Fe2Ni2N (P4/mmm)

The starting structure is that of Fe4N (Pm-3m), with 1/2 of the Fe replaced by Ni in one ordered arrangement.

How was it computed?
The geometry is from PBE (Quantum ESPRESSO, 80 Ry cutoff) under symmetry constraints. Values from the machine-learned potential MACE-MPA-0 follow a separate relaxation.

Computing times, on virtual CPUs of a shared server
Method | k-points | One run
PBE (Quantum ESPRESSO) | 10×10×10 | 3.3 min on 8 CPUs
MACE-MPA-0 | n/a | under 1 s on 1 CPU
One run is the wall time to compute the 5-atom cell from scratch, at fixed geometry with those k-points, plus any analysis of its bands, orbitals and charges, which differs between methods.

The density of states is a broadened average over interpolated bands, and can be 20% or more from the value at the Fermi level itself. Bulk Fe2Ni2N was computed with parallel spins. At its relaxed geometry under PBE, the lower of two antiparallel starts ends about 105 meV per magnetic atom higher, and no other order was tried.

Where are the atoms?
The crystal is tetragonal (P4/mmm). Its primitive cell in fractional coordinates:
a, b, c = 3.754, 3.754, 3.8 Å; α, β, γ = 90°, 90°, 90°
N 0.5 0.5 0.5
Fe 0.5 0.5 0
Fe 0 0 0
Ni 0.5 0 0.5
Ni 0 0.5 0.5

What does the calculation predict?
Property | Method and value
Formation energy (eV/atom) | PBE gives 0.002, MACE-MPA-0 gives 0.050
Spin moment per atom (μB) | PBE gives 1.26
Volume per atom (Å³) | PBE gives 10.71, MACE-MPA-0 gives 10.47
Bulk modulus (GPa) | MACE-MPA-0 gives 146
Density of states at E_F (states/eV per atom) | PBE gives 0.88

It has no band gap in PBE, and the states at the Fermi level are mainly Fe d and Ni d.

What is known of its stability?
At 0 K, MACE-MPA-0 finds it unstable, with imaginary vibration in a supercell of 40 atoms (down to 32i cm⁻¹).